Relaxed structures: AsI3

In AsI3, every As atom was replaced by P or Sb. Each began in the structure of AsI3, and the atoms and the lattice relaxed within its symmetry.

PI3 (R-3), relaxed in rev-vdW-DF2 (VASP):
{"group": "R-3", "cell": {"a": 7.035, "c": 20.608}, "sites": [["I", "18f", 0.0027, 0.322, 0.7489], ["P", "6c", 0, 0, 0.1933]]}

SbI3 (R-3), held on the lattice of AsI3, relaxed in r2SCAN+D3(BJ) (VASP) (doubtful):
{"group": "R-3", "cell": {"a": 7.193, "c": 20.659}, "sites": [["I", "18f", 0.0014, 0.3305, 0.4128], ["Sb", "6c", 0, 0, 0.1675]]}

SbI3 (R-3), held on the lattice of AsI3, relaxed in rev-vdW-DF2 (VASP):
{"group": "R-3", "cell": {"a": 7.12, "c": 20.11}, "sites": [["I", "18f", 0.0009, 0.323, 0.4102], ["Sb", "6c", 0, 0, 0.1671]]}
